Relaxed structures: Co3Ga

In Co3Ga, every Co atom was replaced by Ni, Cu or Rh. Each began in the structure of Co3Ga, and the atoms and the lattice relaxed within its symmetry.

Co3Ga (Fm-3m), spin-polarized, relaxed in r2SCAN (VASP):
{"group": "Fm-3m", "cell": {"a": 5.673}, "sites": [["Co", "4a", 0, 0, 0], ["Co", "8c", 0.25, 0.25, 0.25], ["Ga", "4b", 0, 0, 0.5]]}

Co3Ga (Fm-3m), spin-polarized, relaxed in PBEsol (Quantum ESPRESSO):
{"group": "Fm-3m", "cell": {"a": 5.607}, "sites": [["Co", "4a", 0, 0, 0], ["Co", "8c", 0.25, 0.25, 0.25], ["Ga", "4b", 0, 0, 0.5]]}

Co3Ga (Fm-3m), spin-polarized, relaxed in WC (GPAW):
{"group": "Fm-3m", "cell": {"a": 5.64}, "sites": [["Co", "4a", 0, 0, 0], ["Co", "8c", 0.25, 0.25, 0.25], ["Ga", "4b", 0, 0, 0.5]]}

Co3Ga (Fm-3m), spin-polarized, relaxed in OFR2 (VASP):
{"group": "Fm-3m", "cell": {"a": 5.61}, "sites": [["Co", "4a", 0, 0, 0], ["Co", "8c", 0.25, 0.25, 0.25], ["Ga", "4b", 0, 0, 0.5]]}

Co3Ga (Fm-3m), spin-polarized, relaxed in LAK (VASP):
{"group": "Fm-3m", "cell": {"a": 5.806}, "sites": [["Co", "4a", 0, 0, 0], ["Co", "8c", 0.25, 0.25, 0.25], ["Ga", "4b", 0, 0, 0.5]]}

Co3Ga (Fm-3m), spin-polarized, relaxed in LDA (SIESTA):
{"group": "Fm-3m", "cell": {"a": 5.557}, "sites": [["Co", "4a", 0, 0, 0], ["Co", "8c", 0.25, 0.25, 0.25], ["Ga", "4b", 0, 0, 0.5]]}

Ni3Ga (Fm-3m), unstable to distortion according to a learned potential, relaxed in r2SCAN (VASP):
{"group": "Fm-3m", "cell": {"a": 5.619}, "sites": [["Ga", "4b", 0, 0, 0.5], ["Ni", "4a", 0, 0, 0], ["Ni", "8c", 0.25, 0.25, 0.25]]}

Ni3Ga (Fm-3m), unstable to distortion according to a learned potential, relaxed in PBEsol (Quantum ESPRESSO):
{"group": "Fm-3m", "cell": {"a": 5.605}, "sites": [["Ga", "4b", 0, 0, 0.5], ["Ni", "4a", 0, 0, 0], ["Ni", "8c", 0.25, 0.25, 0.25]]}

Ni3Ga (Fm-3m), unstable to distortion according to a learned potential, relaxed in WC (GPAW):
{"group": "Fm-3m", "cell": {"a": 5.629}, "sites": [["Ga", "4b", 0, 0, 0.5], ["Ni", "4a", 0, 0, 0], ["Ni", "8c", 0.25, 0.25, 0.25]]}

Ni3Ga (Fm-3m), unstable to distortion according to a learned potential, relaxed in OFR2 (VASP):
{"group": "Fm-3m", "cell": {"a": 5.602}, "sites": [["Ga", "4b", 0, 0, 0.5], ["Ni", "4a", 0, 0, 0], ["Ni", "8c", 0.25, 0.25, 0.25]]}

Ni3Ga (Fm-3m), unstable to distortion according to a learned potential, relaxed in LAK (VASP):
{"group": "Fm-3m", "cell": {"a": 5.712}, "sites": [["Ga", "4b", 0, 0, 0.5], ["Ni", "4a", 0, 0, 0], ["Ni", "8c", 0.25, 0.25, 0.25]]}

Ni3Ga (Fm-3m), unstable to distortion according to a learned potential, relaxed in LDA (SIESTA):
{"group": "Fm-3m", "cell": {"a": 5.561}, "sites": [["Ga", "4b", 0, 0, 0.5], ["Ni", "4a", 0, 0, 0], ["Ni", "8c", 0.25, 0.25, 0.25]]}

Cu3Ga (Fm-3m), unstable to distortion according to a learned potential, relaxed in PBEsol (Quantum ESPRESSO):
{"group": "Fm-3m", "cell": {"a": 5.766}, "sites": [["Cu", "4a", 0, 0, 0], ["Cu", "8c", 0.25, 0.25, 0.25], ["Ga", "4b", 0, 0, 0.5]]}

Cu3Ga (Fm-3m), unstable to distortion according to a learned potential, relaxed in WC (GPAW):
{"group": "Fm-3m", "cell": {"a": 5.802}, "sites": [["Cu", "4a", 0, 0, 0], ["Cu", "8c", 0.25, 0.25, 0.25], ["Ga", "4b", 0, 0, 0.5]]}

Cu3Ga (Fm-3m), unstable to distortion according to a learned potential, relaxed in OFR2 (VASP):
{"group": "Fm-3m", "cell": {"a": 5.769}, "sites": [["Cu", "4a", 0, 0, 0], ["Cu", "8c", 0.25, 0.25, 0.25], ["Ga", "4b", 0, 0, 0.5]]}

Cu3Ga (Fm-3m), unstable to distortion according to a learned potential, relaxed in LAK (VASP):
{"group": "Fm-3m", "cell": {"a": 5.9}, "sites": [["Cu", "4a", 0, 0, 0], ["Cu", "8c", 0.25, 0.25, 0.25], ["Ga", "4b", 0, 0, 0.5]]}

Cu3Ga (Fm-3m), unstable to distortion according to a learned potential, relaxed in LDA (SIESTA):
{"group": "Fm-3m", "cell": {"a": 5.716}, "sites": [["Cu", "4a", 0, 0, 0], ["Cu", "8c", 0.25, 0.25, 0.25], ["Ga", "4b", 0, 0, 0.5]]}

Rh3Ga (Fm-3m), spin-polarized, unstable to distortion according to a learned potential, relaxed in PBEsol (Quantum ESPRESSO):
{"group": "Fm-3m", "cell": {"a": 6.048}, "sites": [["Ga", "4b", 0, 0, 0.5], ["Rh", "4a", 0, 0, 0], ["Rh", "8c", 0.25, 0.25, 0.25]]}

Rh3Ga (Fm-3m), spin-polarized, unstable to distortion according to a learned potential, relaxed in WC (GPAW) (doubtful):
{"group": "Fm-3m", "cell": {"a": 6.076}, "sites": [["Ga", "4b", 0, 0, 0.5], ["Rh", "4a", 0, 0, 0], ["Rh", "8c", 0.25, 0.25, 0.25]]}

Rh3Ga (Fm-3m), spin-polarized, unstable to distortion according to a learned potential, relaxed in OFR2 (VASP):
{"group": "Fm-3m", "cell": {"a": 6.054}, "sites": [["Ga", "4b", 0, 0, 0.5], ["Rh", "4a", 0, 0, 0], ["Rh", "8c", 0.25, 0.25, 0.25]]}

Rh3Ga (Fm-3m), spin-polarized, unstable to distortion according to a learned potential, relaxed in LAK (VASP):
{"group": "Fm-3m", "cell": {"a": 6.214}, "sites": [["Ga", "4b", 0, 0, 0.5], ["Rh", "4a", 0, 0, 0], ["Rh", "8c", 0.25, 0.25, 0.25]]}

Rh3Ga (Fm-3m), spin-polarized, unstable to distortion according to a learned potential, relaxed in LDA (SIESTA) (doubtful):
{"group": "Fm-3m", "cell": {"a": 6.017}, "sites": [["Ga", "4b", 0, 0, 0.5], ["Rh", "4a", 0, 0, 0], ["Rh", "8c", 0.25, 0.25, 0.25]]}

Cu3Ga (Fm-3m), held on the lattice of Co3Ga, relaxed in r2SCAN (VASP):
{"group": "Fm-3m", "cell": {"a": 5.673}, "sites": [["Cu", "4a", 0, 0, 0], ["Cu", "8c", 0.25, 0.25, 0.25], ["Ga", "4b", 0, 0, 0.5]]}

Cu3Ga (Fm-3m), held on the lattice of Co3Ga, relaxed in PBEsol (Quantum ESPRESSO):
{"group": "Fm-3m", "cell": {"a": 5.607}, "sites": [["Cu", "4a", 0, 0, 0], ["Cu", "8c", 0.25, 0.25, 0.25], ["Ga", "4b", 0, 0, 0.5]]}

Cu3Ga (Fm-3m), held on the lattice of Co3Ga, relaxed in WC (GPAW):
{"group": "Fm-3m", "cell": {"a": 5.64}, "sites": [["Cu", "4a", 0, 0, 0], ["Cu", "8c", 0.25, 0.25, 0.25], ["Ga", "4b", 0, 0, 0.5]]}

Cu3Ga (Fm-3m), held on the lattice of Co3Ga, relaxed in OFR2 (VASP):
{"group": "Fm-3m", "cell": {"a": 5.61}, "sites": [["Cu", "4a", 0, 0, 0], ["Cu", "8c", 0.25, 0.25, 0.25], ["Ga", "4b", 0, 0, 0.5]]}

Cu3Ga (Fm-3m), held on the lattice of Co3Ga, relaxed in LAK (VASP):
{"group": "Fm-3m", "cell": {"a": 5.806}, "sites": [["Cu", "4a", 0, 0, 0], ["Cu", "8c", 0.25, 0.25, 0.25], ["Ga", "4b", 0, 0, 0.5]]}

Cu3Ga (Fm-3m), held on the lattice of Co3Ga, relaxed in LDA (SIESTA):
{"group": "Fm-3m", "cell": {"a": 5.557}, "sites": [["Cu", "4a", 0, 0, 0], ["Cu", "8c", 0.25, 0.25, 0.25], ["Ga", "4b", 0, 0, 0.5]]}
